Crystal record: Fe4TeS7 (R3)

Fe4TeS7 was built from FeTe2 (Pnnm) by relaxing it anew from the pyrite structure, then replacing 87.5% of the Te by S in an ordered pattern.

GPAW relaxed the cell in PBE, with GPAW's PBE PAW data sets, plane waves to 550 eV, Gaussian smearing of 0.1 eV. That geometry also served for the hybrid HSEsol (VASP). A copy was also relaxed with the machine-learned potential PET-OMat-S.

Computing times, on virtual CPUs of a shared server
Method | k-points | One run
PBE (GPAW) | 5×5×5 | 2.3 min on 2 CPUs
HSEsol (VASP) | 3×3×3 | not given
PET-OMat-S | n/a | under 1 s on 1 CPU
One run is the wall time to compute the 12-atom cell from scratch, at fixed geometry with those k-points, plus any analysis of its bands, orbitals and charges, which differs between methods.

The properties listed below are for a state with no moment on Fe. Spin-orbit coupling is left out of the properties listed below, though the crystal holds Te. The formation energy's elemental references include the S8 molecule.

{"space_group": "R3 (No. 146, hexagonal axes)", "abc_angstrom": [7.902, 7.902, 9.458], "angles": [90, 90, 120], "sites": [["Fe", "9b", 0.0144, 0.5071, 0.0013], ["Fe", "3a", 0, 0, 0.9979], ["S", "9b", 0.2536, 0.246, 0.1265], ["Te", "3a", 0, 0, 0.6258], ["S", "9b", 0.4059, 0.0849, 0.207], ["S", "3a", 0, 0, 0.3718]]}

Property | PBE | HSEsol | PET-OMat-S
Band gap (eV) | 0.15 | 1.52 | n/a
Formation energy (eV/atom) | −0.398 | n/a | −0.396
Volume per atom (Å³) | 14.21 | n/a | 14.06
Bulk modulus (GPa) | n/a | n/a | 150

At 0 K, PET-OMat-S finds no imaginary vibration at the zone centre. Its PBE energy of mixing from FeTe2 and FeS2 in the Pa-3 structure is +75 meV/atom.